Relaxed structures: TmNi2B2C

Shear strain was applied to TmNi2B2C between [001] and [100]. The strain is the decrease of the right angle between them, in hundredths of a radian. Indices refer to the conventional cell of the ordered crystal (I4/mmm). Only the atoms relaxed in the strained cells.

TmNi2B2C (I4/mmm), spin-polarized, relaxed in PBE (VASP):
{"group": "I4/mmm", "cell": {"a": 3.534, "c": 10.378}, "sites": [["B", "4e", 0, 0, 0.3569], ["C", "2b", 0, 0, 0.5], ["Ni", "4d", 0, 0.5, 0.25], ["Tm", "2a", 0, 0, 0]]}

TmNi2B2C (I4/mmm), +1.5% shear strain between [001] and [100], spin-polarized, relaxed in PBE (VASP):
{"group": "C2/m", "cell": {"a": 10.914, "b": 3.535, "c": 3.535, "beta": 108.04}, "sites": [["B", "4i", 0.1431, 0.5, 0.6454], ["C", "2d", 0, 0.5, 0.5], ["Ni", "4i", 0.25, 0.5, 0.2491], ["Tm", "2a", 0, 0, 0]]}

TmNi2B2C (I4/mmm), +3% shear strain between [001] and [100], spin-polarized, relaxed in PBE (VASP):
{"group": "C2/m", "cell": {"a": 10.865, "b": 3.535, "c": 3.535, "beta": 107.26}, "sites": [["B", "4i", 0.143, 0.5, 0.6476], ["C", "2d", 0, 0.5, 0.5], ["Ni", "4i", 0.2499, 0.5, 0.2481], ["Tm", "2a", 0, 0, 0]]}

TmNi2B2C (I4/mmm), +4.5% shear strain between [001] and [100], spin-polarized, relaxed in PBE (VASP):
{"group": "C2/m", "cell": {"a": 10.816, "b": 3.535, "c": 3.536, "beta": 106.48}, "sites": [["B", "4i", 0.143, 0.5, 0.6499], ["C", "2d", 0, 0.5, 0.5], ["Ni", "4i", 0.2497, 0.5, 0.2471], ["Tm", "2a", 0, 0, 0]]}
